Relaxed structures: CuSbS2

In CuSbS2, one Sb atom in 8 was replaced by V or Ru. All runs used one cell of 32 atoms, in which the atoms and the lattice relaxed.

V substituting for Sb in CuSbS2 (Pnma), 1 in 8, spin-polarized, relaxed in r2SCAN:
32
Lattice="-6.1024 3.7729 -0.0275 6.1024 3.7729 0.0275 -0.0647 -3.7729 -14.1868" pbc="T T T"
Sb -4.518 0.943 -13.22
Sb 1.621 0.943 -13.224
S -0.778 0.943 -12.746
S -0.793 -2.83 -12.642
Cu -1.533 -0.906 -11.589
S 2.282 -0.944 -11.583
Cu -1.533 2.792 -11.589
S 2.282 2.83 -11.583
Cu 1.367 -0.914 -9.519
Cu 1.367 2.8 -9.519
S -0.9 -0.736 -9.386
S -0.9 2.622 -9.386
S -3.969 0.943 -8.518
S 2.275 0.943 -8.471
Sb 4.707 0.943 -8.027
V -1.794 0.943 -7.831
Sb -4.747 2.814 -6.326
Sb 1.355 2.846 -6.298
S -2.294 2.723 -5.92
S 3.808 2.936 -5.892
Cu -1.435 0.943 -4.754
Cu -1.528 4.716 -4.824
S 0.834 0.943 -4.608
S 0.741 4.716 -4.622
S -2.262 0.943 -2.604
S -2.271 4.716 -2.624
Cu 1.562 0.943 -2.458
Cu 1.564 4.716 -2.5
S 0.785 2.834 -1.414
S 0.785 6.598 -1.414
Sb -1.609 2.839 -0.963
Sb 4.494 2.82 -0.935

V substituting for Sb in CuSbS2 (Pnma), 1 in 8, spin-polarized, relaxed in PBEsol:
32
Lattice="-6.026 3.7343 -0.0143 6.026 3.7343 0.0143 -0.0347 -3.7343 -13.8307" pbc="T T T"
Sb -4.366 0.934 -12.979
Sb 1.69 0.934 -13
S -0.74 0.934 -12.472
S -0.747 -2.801 -12.369
Cu -1.464 -0.899 -11.314
S 2.302 -0.934 -11.312
Cu -1.464 2.766 -11.314
S 2.302 2.801 -11.312
Cu 1.376 -0.915 -9.281
Cu 1.376 2.782 -9.281
S -0.858 -0.691 -9.133
S -0.858 2.558 -9.133
S -3.849 0.934 -8.276
S 2.251 0.934 -8.258
Sb 4.689 0.934 -7.771
V -1.694 0.934 -7.568
Sb -4.768 2.794 -6.222
Sb 1.258 2.807 -6.207
S -2.27 2.706 -5.813
S 3.756 2.896 -5.798
Cu -1.431 0.934 -4.668
Cu -1.533 4.668 -4.712
S 0.815 0.934 -4.471
S 0.708 4.668 -4.493
S -2.23 0.934 -2.536
S -2.239 4.668 -2.532
Cu 1.548 0.934 -2.356
Cu 1.548 4.668 -2.414
S 0.789 2.808 -1.325
S 0.789 6.528 -1.325
Sb -1.633 2.806 -0.831
Sb 4.393 2.795 -0.817

Ru substituting for Sb in CuSbS2 (Pnma), 1 in 8, relaxed in r2SCAN:
32
Lattice="-6.0804 3.75 -0.0275 6.0804 3.75 0.0275 -0.0647 -3.75 -14.1623" pbc="T T T"
Sb -4.508 0.938 -13.182
Sb 1.619 0.938 -13.181
S -0.77 0.938 -12.693
S -0.788 -2.813 -12.56
Cu -1.511 -0.885 -11.515
S 2.283 -0.948 -11.537
Cu -1.511 2.76 -11.515
S 2.283 2.823 -11.537
Cu 1.368 -0.953 -9.469
Cu 1.368 2.828 -9.469
S -0.888 -0.705 -9.329
S -0.888 2.58 -9.329
S 2.267 0.938 -8.481
S -3.859 0.938 -8.427
Sb 4.668 0.938 -7.99
Ru -1.673 0.938 -7.806
Sb -4.797 2.796 -6.364
Sb 1.283 2.829 -6.337
S -2.309 2.66 -6
S 3.772 2.965 -5.972
Cu -1.564 4.688 -4.888
Cu -1.407 0.938 -4.761
S 0.863 0.938 -4.597
S 0.701 4.688 -4.639
S -2.267 4.688 -2.653
S -2.262 0.938 -2.633
Cu 1.543 4.688 -2.528
Cu 1.553 0.938 -2.445
S 0.776 2.823 -1.407
S 0.776 6.552 -1.407
Sb -1.618 2.823 -0.986
Sb 4.462 2.802 -0.958

Ru substituting for Sb in CuSbS2 (Pnma), 1 in 8, relaxed in PBEsol:
32
Lattice="-6.0161 3.716 -0.0211 6.0161 3.716 0.0211 -0.0507 -3.716 -13.8079" pbc="T T T"
Sb -4.382 0.929 -12.957
Sb 1.668 0.929 -12.967
S -0.754 0.929 -12.429
S -0.763 -2.787 -12.314
Cu -1.47 -0.884 -11.259
S 2.288 -0.937 -11.277
Cu -1.47 2.742 -11.259
S 2.288 2.795 -11.277
Cu 1.373 -0.942 -9.242
Cu 1.373 2.8 -9.242
S -0.854 -0.688 -9.093
S -0.854 2.546 -9.093
S 2.242 0.929 -8.262
S -3.784 0.929 -8.223
Sb 4.655 0.929 -7.724
Ru -1.626 0.929 -7.562
Sb -4.821 2.785 -6.256
Sb 1.195 2.789 -6.235
S -2.291 2.635 -5.873
S 3.725 2.939 -5.852
Cu -1.569 4.645 -4.755
Cu -1.385 0.929 -4.657
S 0.86 0.929 -4.452
S 0.666 4.645 -4.505
S -2.236 0.929 -2.552
S -2.24 4.645 -2.548
Cu 1.531 4.645 -2.438
Cu 1.544 0.929 -2.326
S 0.777 2.803 -1.319
S 0.777 6.487 -1.319
Sb -1.645 2.792 -0.841
Sb 4.371 2.782 -0.82
